Relaxed structures: Co2Zn2Ge

A uniaxial stress strained Co2Zn2Ge along [11-20]. Positive strain is tensile. Indices refer to the conventional cell of the ordered crystal (P-3m1). The atoms and the rest of the lattice relaxed, so that the only stress is the imposed one.

Co2Zn2Ge (P-3m1), relaxed in optPBE-vdW (VASP):
{"group": "P-3m1", "cell": {"a": 3.997, "c": 5.039}, "sites": [["Co", "2d", "1/3", "2/3", 0.1207], ["Ge", "1a", 0, 0, 0], ["Zn", "2d", "1/3", "2/3", 0.6199]]}

Co2Zn2Ge (P-3m1), relaxed in HISS (our DFT code):
{"group": "P-3m1", "cell": {"a": 3.907, "c": 4.933}, "sites": [["Co", "2d", "1/3", "2/3", 0.1163], ["Ge", "1a", 0, 0, 0], ["Zn", "2d", "1/3", "2/3", 0.623]]}

Co2Zn2Ge (P-3m1), -0.8% uniaxial strain along [11-20], relaxed in r2SCAN (our DFT code):
{"group": "C2/m", "cell": {"a": 6.846, "b": 3.904, "c": 4.95, "beta": 90.21}, "sites": [["Co", "4i", 0.1669, 0.5, 0.8799], ["Ge", "2a", 0, 0, 0], ["Zn", "4i", 0.1653, 0.5, 0.3796]]}

Co2Zn2Ge (P-3m1), -0.8% uniaxial strain along [11-20], relaxed in PBEsol (our DFT code):
{"group": "C2/m", "cell": {"a": 6.826, "b": 3.894, "c": 4.931, "beta": 90.2}, "sites": [["Co", "4i", 0.1669, 0.5, 0.8789], ["Ge", "2a", 0, 0, 0], ["Zn", "4i", 0.1653, 0.5, 0.3791]]}

Co2Zn2Ge (P-3m1), -0.8% uniaxial strain along [11-20], relaxed in HSE06 (our DFT code):
{"group": "C2/m", "cell": {"a": 6.841, "b": 3.902, "c": 4.972, "beta": 90.11}, "sites": [["Co", "4i", 0.1668, 0.5, 0.8834], ["Ge", "2a", 0, 0, 0], ["Zn", "4i", 0.1654, 0.5, 0.378]]}

Co2Zn2Ge (P-3m1), -1.6% uniaxial strain along [11-20], relaxed in r2SCAN (our DFT code):
{"group": "C2/m", "cell": {"a": 6.875, "b": 3.873, "c": 4.956, "beta": 90.42}, "sites": [["Co", "4i", 0.1671, 0.5, 0.8794], ["Ge", "2a", 0, 0, 0], ["Zn", "4i", 0.1639, 0.5, 0.3794]]}

Co2Zn2Ge (P-3m1), -1.6% uniaxial strain along [11-20], relaxed in PBEsol (our DFT code):
{"group": "C2/m", "cell": {"a": 6.855, "b": 3.862, "c": 4.937, "beta": 90.41}, "sites": [["Co", "4i", 0.1671, 0.5, 0.8785], ["Ge", "2a", 0, 0, 0], ["Zn", "4i", 0.164, 0.5, 0.3789]]}

Co2Zn2Ge (P-3m1), -1.6% uniaxial strain along [11-20], relaxed in HSE06 (our DFT code):
{"group": "C2/m", "cell": {"a": 6.87, "b": 3.871, "c": 4.979, "beta": 90.22}, "sites": [["Co", "4i", 0.1669, 0.5, 0.8831], ["Ge", "2a", 0, 0, 0], ["Zn", "4i", 0.164, 0.5, 0.3778]]}

Co2Zn2Ge (P-3m1), -2.4% uniaxial strain along [11-20], relaxed in r2SCAN (our DFT code):
{"group": "C2/m", "cell": {"a": 6.906, "b": 3.841, "c": 4.962, "beta": 90.65}, "sites": [["Co", "4i", 0.1673, 0.5, 0.8789], ["Ge", "2a", 0, 0, 0], ["Zn", "4i", 0.1625, 0.5, 0.3792]]}

Co2Zn2Ge (P-3m1), -2.4% uniaxial strain along [11-20], relaxed in PBEsol (our DFT code):
{"group": "C2/m", "cell": {"a": 6.886, "b": 3.831, "c": 4.943, "beta": 90.63}, "sites": [["Co", "4i", 0.1674, 0.5, 0.8779], ["Ge", "2a", 0, 0, 0], ["Zn", "4i", 0.1626, 0.5, 0.3787]]}

Co2Zn2Ge (P-3m1), -2.4% uniaxial strain along [11-20], relaxed in LDA (VASP):
{"group": "C2/m", "cell": {"a": 6.832, "b": 3.801, "c": 4.89, "beta": 90.63}, "sites": [["Co", "4i", 0.1674, 0.5, 0.8768], ["Ge", "2a", 0, 0, 0], ["Zn", "4i", 0.1627, 0.5, 0.3789]]}

Co2Zn2Ge (P-3m1), -2.4% uniaxial strain along [11-20], relaxed in optPBE-vdW (VASP):
{"group": "C2/m", "cell": {"a": 7.013, "b": 3.901, "c": 5.059, "beta": 90.62}, "sites": [["Co", "4i", 0.1672, 0.5, 0.8778], ["Ge", "2a", 0, 0, 0], ["Zn", "4i", 0.1625, 0.5, 0.3795]]}

Co2Zn2Ge (P-3m1), -2.4% uniaxial strain along [11-20], relaxed in HSE06 (our DFT code):
{"group": "C2/m", "cell": {"a": 6.903, "b": 3.839, "c": 4.985, "beta": 90.35}, "sites": [["Co", "4i", 0.167, 0.5, 0.8827], ["Ge", "2a", 0, 0, 0], ["Zn", "4i", 0.1626, 0.5, 0.3776]]}

Co2Zn2Ge (P-3m1), -2.4% uniaxial strain along [11-20], relaxed in HISS (our DFT code):
{"group": "C2/m", "cell": {"a": 6.856, "b": 3.814, "c": 4.953, "beta": 90.29}, "sites": [["Co", "4i", 0.1668, 0.5, 0.8828], ["Ge", "2a", 0, 0, 0], ["Zn", "4i", 0.1626, 0.5, 0.3766]]}

Co2Zn2Ge (P-3m1), -2.4% uniaxial strain along [11-20], other dimensions held, relaxed in r2SCAN (our DFT code):
{"group": "C2/m", "cell": {"a": 6.817, "b": 3.841, "c": 4.944, "beta": 90.0}, "sites": [["Co", "4i", 0.1673, 0.5, 0.8779], ["Ge", "2a", 0, 0, 0], ["Zn", "4i", 0.1641, 0.5, 0.3789]]}

Co2Zn2Ge (P-3m1), -2.4% uniaxial strain along [11-20], other dimensions held, relaxed in PBEsol (our DFT code):
{"group": "C2/m", "cell": {"a": 6.798, "b": 3.831, "c": 4.925, "beta": 90.0}, "sites": [["Co", "4i", 0.1674, 0.5, 0.8769], ["Ge", "2a", 0, 0, 0], ["Zn", "4i", 0.164, 0.5, 0.3784]]}

Co2Zn2Ge (P-3m1), -2.4% uniaxial strain along [11-20], other dimensions held, relaxed in HSE06 (our DFT code):
{"group": "C2/m", "cell": {"a": 6.813, "b": 3.839, "c": 4.967, "beta": 90.0}, "sites": [["Co", "4i", 0.1671, 0.5, 0.8815], ["Ge", "2a", 0, 0, 0], ["Zn", "4i", 0.1641, 0.5, 0.3773]]}
